Relaxed structures: SnGe2Se2Te

The amount of P in SnGe2Se2Te was varied, by putting it in place of one Se atom (6-fold site) in cells of 24 and 12 atoms. In each cell the atoms and the lattice relaxed.

SnGe2Se2Te (P3m1), relaxed in AM05 (VASP):
{"group": "P3m1", "cell": {"a": 4.089, "c": 10.365}, "sites": [["Ge", "1b", "1/3", "2/3", 0.0205], ["Ge", "1c", "2/3", "1/3", 0.3234], ["Se", "1a", 0, 0, 0.1468], ["Se", "1c", "2/3", "1/3", 0.8435], ["Sn", "1a", 0, 0, 0.6931], ["Te", "1b", "1/3", "2/3", 0.4727]]}

P substituting for Se (6-fold site) in SnGe2Se2Te (P3m1), 12.5% P, relaxed in PBE (GPAW):
{"group": "P3m1", "cell": {"a": 8.178, "c": 10.779}, "sites": [["Ge", "1a", 0, 0, 0.3275], ["Ge", "1b", "1/3", "2/3", 0.0231], ["Ge", "3d", 0.0014, 0.5007, 0.3263], ["Ge", "3d", 0.3265, 0.1632, 0.0171], ["P", "1a", 0, 0, 0.8438], ["Se", "1c", "2/3", "1/3", 0.1398], ["Se", "3d", 0.1663, 0.3327, 0.1432], ["Se", "3d", 0.5003, 0.0006, 0.8394], ["Sn", "1c", "2/3", "1/3", 0.6963], ["Sn", "3d", 0.1576, 0.3151, 0.7039], ["Te", "1b", "1/3", "2/3", 0.4699], ["Te", "3d", 0.3335, 0.1668, 0.47]]}

P substituting for Se (6-fold site) in SnGe2Se2Te (P3m1), 25% P, relaxed in PBE (GPAW):
12
Lattice="4.0622 0 0 -2.0311 3.518 0 0 0 21.2401" pbc="T T T"
Ge 0 0 0.243
Se 2.031 1.173 1.574
Ge 0 2.345 3.616
Te 0 0 5.167
Sn 2.031 1.173 7.672
P 0 2.345 8.986
Ge 0 0 10.642
Se 2.031 1.173 12.101
Ge 0 2.345 13.906
Te 0 0 15.52
Sn 2.031 1.173 17.901
Se 0 2.345 19.493

P substituting for Se (6-fold site) in SnGe2Se2Te (P3m1), 25% P, relaxed in AM05 (VASP):
12
Lattice="4.0021 0 0 -2.0011 3.4659 0 0 0 20.5365" pbc="T T T"
Ge 0 0 0.198
Se 2.001 1.155 1.569
Ge 0 2.311 3.447
Te 0 0 5.019
Sn 2.001 1.155 7.375
P 0 2.311 8.755
Ge 0 0 10.218
Se 2.001 1.155 11.748
Ge 0 2.311 13.387
Te 0 0 15.057
Sn 2.001 1.155 17.264
Se 0 2.311 18.913
